Computed properties of LiNbNCl (P-6m2)

The starting structure is that of NaNbO2 (P6_3/mmc), with O replaced by equal parts of N and Cl and Na replaced by Li in one ordered arrangement.

Method
The DFT code relaxed the cell in PBE+D3(BJ), with the DFT code's soft PAW datasets, plane waves to 420 eV, Gaussian smearing of 0.1 eV. A copy was also relaxed with r2SCAN+D3(BJ).

Computing times, on virtual CPUs of a shared Intel Xeon (Granite Rapids) server
Method | k-points | One run
PBE+D3(BJ) | 13×13×3 | 36 s on 1 CPU
r2SCAN+D3(BJ) | 13×13×3 | 26 s on 1 CPU
One run is the wall time to compute the 8-atom cell from scratch, at fixed geometry with those k-points, plus any analysis of its bands, orbitals and charges, which differs between methods.

The density of states is a broadened average over interpolated bands, and can be 20% or more from the value at the Fermi level itself. PBE+D3(BJ): This metal's shear constants change too much with the k-mesh or smearing to give. The k-mesh alone can make changes of about 3% in the density of states, so its trend here is hardly resolved.

Structure
The crystal is hexagonal, P-6m2 (No. 187), with a = 3.058 Å, c = 12.526 Å. Its sites are Li 2h (1/3, 2/3, 0.3227); N 2g (0, 0, 0.3988); Cl 2i (2/3, 1/3, 0.1489); Nb 1f (2/3, 1/3, 1/2), 1a (0, 0, 0).

Properties
Property | PBE+D3(BJ) | r2SCAN+D3(BJ)
Formation energy (eV/atom) | −0.962 | −1.076
Volume per atom (Å³) | 12.68 | 12.97
Density of states at E_F (states/eV per atom) | 0.55 | 0.50

It has no band gap in PBE+D3(BJ), and the states at the Fermi level are mainly Nb d.